Relaxed structures: BiSbSTe2

Films of BiSbSTe2 with (010) faces were cut to different thicknesses. Each has the bulk's composition, and bare surfaces. Indices refer to the conventional cell of the ordered crystal (C2/m). The in-plane lattice was held at the bulk's, and all atoms relaxed.

BiSbSTe2 (C2/m), relaxed in PBE (GPAW):
{"group": "C2/m", "cell": {"a": 21.71, "b": 4.241, "c": 7.337, "beta": 93.8}, "sites": [["Bi", "4i", 0.0985, 0, 0.6804], ["S", "4i", 0.1551, 0, 0.3527], ["Sb", "4i", 0.0949, 0.5, 0.1919], ["Te", "2a", 0, 0, 0], ["Te", "2d", 0, 0.5, 0.5], ["Te", "4i", 0.1795, 0.5, 0.881]]}

The (010) surface of BiSbSTe2 (C2/m), 4.2 Å film, relaxed in PBE (GPAW):
20
Lattice="7.3369 0.0165 0 -1.5025 21.6687 0 0 0 15.0946" pbc="T T F"
Te -0.751 10.834 5.721
Bi 2.274 8.918 5.992
Bi 3.561 12.767 5.992
S 4.475 7.484 6.122
S 1.359 14.201 6.122
Te 3.668 0.008 6.986
Sb 0.772 2.02 7.471
Te 0.713 7.024 7.467
Te 5.122 14.662 7.467
Sb 5.062 19.665 7.471
Te 5.873 3.827 7.628
Sb 5.813 8.831 7.624
Sb 0.021 12.854 7.624
Te -0.038 17.858 7.628
Te 2.917 10.843 8.109
S 2.11 3.366 8.973
S 3.724 18.319 8.973
Bi 4.312 1.933 9.103
Bi 1.522 19.753 9.103
Te 0 0 9.373

The (010) surface of BiSbSTe2 (C2/m), 6.3 Å film, relaxed in PBE (GPAW):
30
Lattice="7.3369 0.0165 0 -1.5025 21.6687 0 0 0 17.1893" pbc="T T F"
Te 3.668 0.008 6.378
Te -0.751 10.834 6.48
Sb 0.907 2.228 6.644
Te 6.122 3.887 6.604
Bi 1.892 8.606 6.595
Bi 3.943 13.079 6.595
Te -0.288 17.798 6.604
Sb 4.928 19.457 6.644
S 4.14 7.564 6.754
S 1.695 14.121 6.754
Te 0 0 8.595
Bi 4.551 1.815 8.595
S 2.161 3.318 8.595
Te 0.384 6.956 8.595
Sb 5.455 9.014 8.595
Te 2.917 10.843 8.595
Sb 0.379 12.671 8.595
Te 5.45 14.729 8.595
S 3.673 18.367 8.595
Bi 1.284 19.87 8.595
S 4.14 7.564 10.436
S 1.695 14.121 10.436
Sb 0.907 2.228 10.546
Sb 4.928 19.457 10.546
Te 6.122 3.887 10.586
Bi 1.892 8.606 10.594
Bi 3.943 13.079 10.594
Te -0.288 17.798 10.586
Te -0.751 10.834 10.709
Te 3.668 0.008 10.812

The (010) surface of BiSbSTe2 (C2/m), 8.4 Å film, relaxed in PBE (GPAW):
40
Lattice="7.3369 0.0165 0 -1.5025 21.6687 0 0 0 19.2839" pbc="T T F"
Te 3.668 0.008 5.019
Sb 0.962 2.062 5.335
Te 6.023 3.834 5.269
Te -0.189 17.851 5.269
Sb 4.872 19.624 5.335
Bi 4.534 2.079 7.004
S 2.176 3.389 6.975
S 3.659 18.296 6.975
Bi 1.3 19.606 7.004
Te 0 0 7.176
Bi 2.146 8.758 7.618
Te -0.751 10.834 7.583
Bi 3.688 12.927 7.618
S 4.406 7.435 7.789
S 1.429 14.25 7.789
Te 0.676 7.098 9.449
Sb 5.616 8.807 9.426
Sb 0.219 12.878 9.426
Te 5.159 14.587 9.449
Te 2.917 10.843 9.577
Te 3.668 0.008 9.706
Te 5.91 3.753 9.835
Te -0.075 17.933 9.835
Sb 0.97 2.044 9.857
Sb 4.865 19.641 9.857
S 2.18 3.415 11.495
S 3.654 18.27 11.495
Te 0 0 11.701
Bi 4.44 2.093 11.666
Bi 1.395 19.593 11.666
Te -0.751 10.834 12.107
S 4.41 7.462 12.309
Bi 2.052 8.772 12.28
Bi 3.783 12.913 12.28
S 1.425 14.223 12.309
Sb 5.623 8.789 13.949
Sb 0.211 12.896 13.949
Te 0.562 7.016 14.015
Te 5.272 14.669 14.015
Te 2.917 10.843 14.265
